Computed properties of Sc3Y2AlN6 (C2)

This crystal was built from ScInN2 (C2; itself made from ScN by substitution) by replacing In by Y, then replacing 33.3% of the Y by Al in an ordered pattern.

How was it computed?
We optimised the atoms and lattice with plane-wave PBE, keeping the symmetry. We then ran the hybrid HSE06 on the result. For comparison we relaxed it with the machine-learned potential PET-OMat-S+D3(BJ).

Computing times, on virtual CPUs of a shared Intel Xeon (Granite Rapids) server
Method | k-points | One run
PBE | 5×5×5 | 81 s on 1 CPU
r2SCAN | 5×5×5 | 42 s on 1 CPU
HSE06 | 3×3×3 | 2.1 min on 1 CPU
PET-OMat-S+D3(BJ) | n/a | under 1 s on 1 CPU
One run is the wall time to compute the 12-atom cell from scratch, at fixed geometry with those k-points, plus any analysis of its bands, orbitals and charges, which differs between methods.

Where are the atoms?
The crystal is monoclinic (C2). Its primitive cell in extended XYZ format, in Å:
12
Lattice="2.7986 -4.9544 0.0317 2.7986 4.9544 0.0317 -1.8059 0 5.2786" pbc="T T T"
N -0.059 0.018 4.093
N 3.85 0.018 1.25
N 2.899 1.596 4.088
N 0.892 1.596 1.254
N 2.779 -1.772 4.01
N 1.013 -1.772 1.332
Sc 2.799 1.677 0.032
Sc 1.896 -3.289 2.671
Sc 2.799 -1.643 0.032
Al 2.799 -4.687 0.032
Y 1.896 -0.017 2.671
Y 1.896 3.318 2.671

What does the calculation predict?
Band gap (eV): PBE gives 0.51, HSE06 gives 1.49
Formation energy (eV/atom): PBE gives −1.583, PET-OMat-S+D3(BJ) gives −1.818
Volume per atom (Å³): PBE gives 12.25, PET-OMat-S+D3(BJ) gives 11.91
Mean static permittivity: PBE gives 52.4
Bulk modulus (GPa): PBE gives 161, PET-OMat-S+D3(BJ) gives 172

In PBE the gap is indirect; the valence edge is mainly N p; the conduction edge is mainly Sc d and Y d.

What is known of its stability?
At 0 K, PBE finds no imaginary vibration at the zone centre. Its PBE energy of mixing from ScYN2 and ScAlN2 in the C2 structure is +55 meV/atom.